Relaxed structures: Ta3NbRu4

In Ta3NbRu4, every Ru atom was replaced by Al or Ir. Each began in the structure of Ta3NbRu4, and the atoms and the lattice relaxed within its symmetry.

Ta3NbRu4 (I4/mmm), unstable to distortion according to a learned potential, relaxed in PBEsol (CP2K):
{"group": "I4/mmm", "cell": {"a": 4.3, "c": 13.536}, "sites": [["Nb", "2a", 0, 0, 0], ["Ru", "8g", 0, 0.5, 0.1334], ["Ta", "2b", 0, 0, 0.5], ["Ta", "4e", 0, 0, 0.2503]]}

Ta3NbAl4 (I4/mmm), relaxed in PBEsol (CP2K):
{"group": "I4/mmm", "cell": {"a": 3.978, "c": 16.716}, "sites": [["Al", "8g", 0, 0.5, 0.1252], ["Nb", "2a", 0, 0, 0], ["Ta", "2b", 0, 0, 0.5], ["Ta", "4e", 0, 0, 0.2498]]}

Ta3NbIr4 (I4/mmm), relaxed in PBEsol (CP2K):
{"group": "I4/mmm", "cell": {"a": 4.032, "c": 15.355}, "sites": [["Ir", "8g", 0, 0.5, 0.126], ["Nb", "2a", 0, 0, 0], ["Ta", "2b", 0, 0, 0.5], ["Ta", "4e", 0, 0, 0.25]]}

Ta3NbAl4 (I4/mmm), held on the lattice of Ta3NbRu4, relaxed in PBE (VASP):
{"group": "I4/mmm", "cell": {"a": 4.332, "c": 13.68}, "sites": [["Al", "8g", 0, 0.5, 0.1249], ["Nb", "2a", 0, 0, 0], ["Ta", "2b", 0, 0, 0.5], ["Ta", "4e", 0, 0, 0.25]]}

Ta3NbAl4 (I4/mmm), held on the lattice of Ta3NbRu4, relaxed in PBEsol (CP2K):
{"group": "I4/mmm", "cell": {"a": 4.3, "c": 13.534}, "sites": [["Al", "8g", 0, 0.5, 0.1251], ["Nb", "2a", 0, 0, 0], ["Ta", "2b", 0, 0, 0.5], ["Ta", "4e", 0, 0, 0.2501]]}
